Relaxed structures: Li3TbBi2

In Li3TbBi2, every Tb atom was replaced by Sc, La or Er. Each began in the structure of Li3TbBi2, and the atoms and the lattice relaxed within its symmetry.

Li3TbBi2 (P-3m1), spin-polarized, relaxed in HSE06:
{"group": "P-3m1", "cell": {"a": 4.629, "c": 7.318}, "sites": [["Bi", "2d", "1/3", "2/3", 0.7484], ["Li", "1a", 0, 0, 0], ["Li", "2d", "1/3", "2/3", 0.1477], ["Tb", "1b", 0, 0, 0.5]]}

Li3ScBi2 (P-3m1), relaxed in r2SCAN:
{"group": "P-3m1", "cell": {"a": 4.562, "c": 7.023}, "sites": [["Bi", "2d", "1/3", "2/3", 0.7348], ["Li", "1a", 0, 0, 0], ["Li", "2d", "1/3", "2/3", 0.1549], ["Sc", "1b", 0, 0, 0.5]]}

Li3ScBi2 (P-3m1), relaxed in HSE06:
{"group": "P-3m1", "cell": {"a": 4.548, "c": 6.993}, "sites": [["Bi", "2d", "1/3", "2/3", 0.7348], ["Li", "1a", 0, 0, 0], ["Li", "2d", "1/3", "2/3", 0.1546], ["Sc", "1b", 0, 0, 0.5]]}

Li3LaBi2 (P-3m1), relaxed in PBEsol:
{"group": "P-3m1", "cell": {"a": 4.687, "c": 7.467}, "sites": [["Bi", "2d", "1/3", "2/3", 0.7549], ["La", "1b", 0, 0, 0.5], ["Li", "1a", 0, 0, 0], ["Li", "2d", "1/3", "2/3", 0.1452]]}

Li3LaBi2 (P-3m1), relaxed in r2SCAN:
{"group": "P-3m1", "cell": {"a": 4.732, "c": 7.605}, "sites": [["Bi", "2d", "1/3", "2/3", 0.7564], ["La", "1b", 0, 0, 0.5], ["Li", "1a", 0, 0, 0], ["Li", "2d", "1/3", "2/3", 0.1416]]}

Li3ErBi2 (P-3m1), spin-polarized, relaxed in HSE06:
{"group": "P-3m1", "cell": {"a": 4.614, "c": 7.249}, "sites": [["Bi", "2d", "1/3", "2/3", 0.7456], ["Er", "1b", 0, 0, 0.5], ["Li", "1a", 0, 0, 0], ["Li", "2d", "1/3", "2/3", 0.1489]]}

Li3ScBi2 (P-3m1), held on the lattice of Li3TbBi2, relaxed in PBEsol:
{"group": "P-3m1", "cell": {"a": 4.625, "c": 7.201}, "sites": [["Bi", "2d", "1/3", "2/3", 0.7297], ["Li", "1a", 0, 0, 0], ["Li", "2d", "1/3", "2/3", 0.1586], ["Sc", "1b", 0, 0, 0.5]]}

Li3ScBi2 (P-3m1), held on the lattice of Li3TbBi2, relaxed in r2SCAN:
{"group": "P-3m1", "cell": {"a": 4.65, "c": 7.338}, "sites": [["Bi", "2d", "1/3", "2/3", 0.7317], ["Li", "1a", 0, 0, 0], ["Li", "2d", "1/3", "2/3", 0.1555], ["Sc", "1b", 0, 0, 0.5]]}

Li3ScBi2 (P-3m1), held on the lattice of Li3TbBi2, relaxed in HSE06:
{"group": "P-3m1", "cell": {"a": 4.628, "c": 7.319}, "sites": [["Bi", "2d", "1/3", "2/3", 0.7315], ["Li", "1a", 0, 0, 0], ["Li", "2d", "1/3", "2/3", 0.1537], ["Sc", "1b", 0, 0, 0.5]]}
